Relaxed structures: Al2AsSb

One point defect at a time was put into Al2AsSb: Al vacancy (next to 1 As and 3 Sb); Al-on-Sb antisite; H interstitial. The perfect cell has 28 atoms. Its lattice was held, and the atoms relaxed.

A neutral Al vacancy (next to 1 As and 3 Sb) in Al2AsSb (R3m), 28-atom cell, spin-polarized, relaxed in PBEsol (VASP):
{"group": "R3", "cell": {"a": 11.085, "c": 20.572}, "sites": [["Al", "3a", 0, 0, 0.1544], ["Al", "9b", 0.0449, 0.2258, 0.8214], ["Al", "9b", 0.061, 0.2506, 0.3324], ["Al", "9b", 0.1423, 0.7254, 0.6681], ["Al", "9b", 0.1458, 0.7142, 0.1558], ["As", "3a", 0, 0, 0.7737], ["As", "9b", 0.0499, 0.242, 0.4522], ["As", "9b", 0.1412, 0.7157, 0.7882], ["Sb", "3a", 0, 0, 0.2851], ["Sb", "9b", 0.0566, 0.2425, 0.9521], ["Sb", "9b", 0.1749, 0.7024, 0.2864]]}

A neutral Al-on-Sb antisite in Al2AsSb (R3m), 28-atom cell, spin-polarized, relaxed in PBEsol (VASP):
{"group": "R3", "cell": {"a": 11.085, "c": 20.572}, "sites": [["Al", "3a", 0, 0, 0.3812], ["Al", "3a", 0, 0, 0.8685], ["Al", "3a", 0, 0, 0.9904], ["Al", "9b", 0.0421, 0.2199, 0.0512], ["Al", "9b", 0.0505, 0.24, 0.5362], ["Al", "9b", 0.1422, 0.7156, 0.8698], ["Al", "9b", 0.1435, 0.7198, 0.3791], ["As", "3a", 0, 0, 0.5012], ["As", "9b", 0.0483, 0.2386, 0.1699], ["As", "9b", 0.1424, 0.7144, 0.498], ["Sb", "9b", 0.0541, 0.2449, 0.666], ["Sb", "9b", 0.146, 0.7243, 0.9993]]}

A neutral H interstitial in Al2AsSb (R3m), 28-atom cell, relaxed in PBEsol (VASP):
29
Lattice="-6.2844 1.2094 6.8573 2.0948 -6.0472 6.8573 4.1896 4.8377 6.8573" pbc="T T T"
Al -0.031 0.032 2.731
Al 2.093 -1.157 5.845
Al -2.129 -1.185 5.876
Al 0 2.446 5.875
Sb -0.007 -2.388 6.846
Sb -2.12 1.248 6.89
Sb 2.115 1.263 6.894
Sb 4.124 4.842 6.921
H -0.188 -4.717 8.982
Al -0.061 -2.928 9.437
Al 2.01 1.156 9.57
Al -2.029 1.266 9.576
As -0.037 -0.16 10.162
As 4.154 0.009 10.225
As -4.18 0.08 10.247
As -1.909 3.722 10.183
As 2.191 -3.612 10.295
As 2.128 3.57 10.299
As -2.289 -3.504 10.385
Al -0.035 0.029 12.598
Al -2.085 3.669 12.622
Al 4.169 0.032 12.662
Al -2.162 -3.579 12.804
Sb 2.055 -1.149 13.692
Sb -0.037 2.427 13.736
Sb -2.098 -1.141 13.771
Al 2.487 -0.891 16.297
Al -1.983 -1.213 16.434
Al -0.103 2.515 16.406
